Relaxed structures: LuScSi2O7

The Sc and Lu atoms of LuScSi2O7 were arranged in different patterns on the sites that they share. All patterns used one cell of 22 atoms with 4 of these sites, and the atoms and the lattice relaxed.

LuScSi2O7 (C2), C2 order with 100% unlike pairs, relaxed in r2SCAN (VASP):
{"group": "C2", "cell": {"a": 6.653, "b": 8.658, "c": 4.7, "beta": 102.01}, "sites": [["Lu", "2a", 0, 0.3016, 0], ["O", "2b", 0, 0.0271, 0.5], ["O", "4c", 0.113, 0.4979, 0.2814], ["O", "4c", 0.2222, 0.8427, 0.2227], ["O", "4c", 0.2498, 0.6508, 0.7873], ["Sc", "2a", 0, 0.6865, 0], ["Si", "4c", 0.2214, 0.001, 0.4115]]}

LuScSi2O7 (C2), C2 order with 100% unlike pairs, relaxed in PBEsol (VASP):
{"group": "C2", "cell": {"a": 6.624, "b": 8.644, "c": 4.707, "beta": 102.0}, "sites": [["Lu", "2a", 0, 0.3018, 0], ["O", "2b", 0, 0.0269, 0.5], ["O", "4c", 0.1098, 0.4981, 0.2804], ["O", "4c", 0.2229, 0.8413, 0.2211], ["O", "4c", 0.2496, 0.652, 0.789], ["Sc", "2a", 0, 0.6868, 0], ["Si", "4c", 0.2232, 0.0008, 0.4107]]}
